Relaxed structures: YAl2Ge2

Films of YAl2Ge2 with (11-20) faces were cut to different thicknesses. Each has the bulk's composition, and bare surfaces. The in-plane lattice was held at the bulk's, and all atoms relaxed.

The (11-20) surface of YAl2Ge2 (P-3m1), 4.2 Å film, relaxed in PBEsol (GPAW):
10
Lattice="6.5338 0 0 0 7.3591 0 0 0 15.1243" pbc="T T F"
Ge 4.846 1.383 6.278
Ge 1.688 5.976 6.278
Al 2.378 1.075 6.69
Al 4.155 6.284 6.69
Y 0 3.68 6.928
Y 0 0 8.196
Al 4.155 2.605 8.434
Al 2.378 4.754 8.434
Ge 1.688 2.297 8.846
Ge 4.846 5.062 8.846

The (11-20) surface of YAl2Ge2 (P-3m1), 6.4 Å film, relaxed in PBEsol (GPAW):
15
Lattice="6.5338 0 0 0 7.3591 0 0 0 17.2486" pbc="T T F"
Ge 4.891 1.332 6.315
Ge 1.643 6.028 6.315
Al 2.369 1.102 6.619
Al 4.165 6.257 6.619
Y 0 3.68 6.657
Y 0 0 8.624
Al 4.276 2.321 8.624
Ge 1.658 2.476 8.624
Ge 4.876 4.883 8.624
Al 2.257 5.038 8.624
Al 2.369 1.102 10.63
Y 0 3.68 10.592
Al 4.165 6.257 10.63
Ge 4.891 1.332 10.933
Ge 1.643 6.028 10.933

The (11-20) surface of YAl2Ge2 (P-3m1), 8.5 Å film, relaxed in PBEsol (GPAW):
20
Lattice="6.5338 0 0 0 7.3591 0 0 0 19.3729" pbc="T T F"
Ge 4.856 1.367 6.303
Ge 1.678 5.992 6.303
Al 2.346 1.09 6.621
Al 4.188 6.269 6.621
Y 0 3.68 6.756
Y 0 0 8.508
Al 4.221 2.416 8.545
Al 2.313 4.943 8.545
Ge 1.644 2.465 8.701
Ge 4.89 4.894 8.701
Ge 4.89 1.214 10.672
Ge 1.644 6.145 10.672
Al 2.313 1.263 10.828
Al 4.221 6.096 10.828
Y 0 3.68 10.865
Y 0 0 12.617
Al 4.188 2.589 12.752
Al 2.346 4.77 12.752
Ge 1.678 2.313 13.07
Ge 4.856 5.046 13.07
